Monoclinic Sr2CoSbO6 from first principles

The starting structure is Materials Project mp-1218837.

Method
VASP relaxed the atoms and the lattice in PBE+U, with PBE PAW potentials (O, Co, Sr_sv, Sb), a 520 eV cutoff, Gaussian smearing of 0.05 eV, U = 3.32 eV on Co d and 4×4×3 k-points along the computed cell's own vectors. r2SCAN was run once at that geometry, with no U, from the same starting spins. The spins are collinear and spin–orbit coupling is left out, so no moment has an orbital part. An atom's moment is the part within a sphere round it, so the atoms' moments needn't add up to the cell's. In a test, such moments on V to Ni lay typically 0.2 to 0.4 μB from measured ordered moments. In a test, a search of spin orders like the one below ended with antiparallel spins for three in four known antiferromagnets, and with parallel ones for seven in eight ferromagnets.

Computing times, on virtual CPUs of a shared Intel Xeon server
Method | k-points | Work | Runs | Total CPU time
PBE+U (VASP) | 4×4×3 | 1 cell of 20 atoms, relaxed | 16 | 7.4 h
r2SCAN (VASP) | 4×4×3 | 1 cell of 20 atoms, fixed geometry | 1 | 41 min
A total includes any relaxation, mostly from another method's geometry, and further runs for band edges, spin states, other properties or references, whose cells and meshes can differ.

The PBE+U formation energy is against the pure elements, each relaxed by the same method but with no U on Co. It includes the fitted corrections of Wang et al. (2021) that the Materials Project uses: −0.687 eV for each O and −1.638 eV for each Co. In a test on known compounds, such values lay typically 0.05 eV per atom from measured enthalpies, and over 0.18 in one case of ten. It doesn't show whether the crystal is stable against other compounds.

Structure
The crystal is monoclinic (C2/m). Its 20-atom cell in POSCAR format:
Sr2CoSbO6
1.0
0 5.7203 0
3.3965 0 -4.6561
-6.2189 0 -4.6394
O Co Sr Sb
12 2 4 2
Direct
0 0.9444 0.7412
0 0.0556 0.2588
0.7453 0.7429 0.4691
0.2547 0.2571 0.5309
0.7453 0.2571 0.5309
0.2547 0.7429 0.4691
0.5 0.4444 0.2412
0.5 0.5556 0.7588
0.2453 0.2429 0.9691
0.7547 0.7571 0.0309
0.2453 0.7571 0.0309
0.7547 0.2429 0.9691
0 0 0.5
0.5 0.5 0
0 0.5027 0.2505
0 0.4973 0.7495
0.5 0.0027 0.7505
0.5 0.9973 0.2495
0 0 0
0.5 0.5 0.5

Spin moments in μB, in the same order of atoms:
PBE+U: 0.14 0.14 0.05 0.05 0.05 0.05 −0.14 −0.14 −0.05 −0.05 −0.05 −0.05 3.06 −3.06 0.00 0.00 0.00 0.00 −0.02 0.02
r2SCAN: 0.16 0.16 0.05 0.05 0.05 0.05 −0.16 −0.16 −0.05 −0.05 −0.05 −0.05 3.02 −3.02 0.00 0.00 0.00 0.00 −0.03 0.03

Results
Property | Method and value
Net spin moment of the 20-atom cell | PBE+U gives 0.00 μB, r2SCAN gives 0.00 μB
Formation energy | PBE+U gives −2.376 eV/atom
Volume | PBE+U gives 12.79 Å³ per atom

In PBE+U the state given has antiparallel spins that cancel, and a gap at the computed k-points. Its spins started with sizes of 4 μB on Co. The cell was doubled to hold this order. The crystal was first relaxed from a start with parallel spins, and two other patterns of signs were then tried at that geometry. The lower lay 62 meV per atom of Co below the first state, so it was relaxed in its turn and is the one given. The first had parallel spins, with a net moment of 8.00 μB for this cell. An order that wasn't tried may lie lower. The same was done from low starting moments on Co, which ended 59 meV per atom higher, with no moment on Co. The relaxation kept the symmetry of the atoms and their starting spins. Any distortions of under 0.02 Å were then averaged out.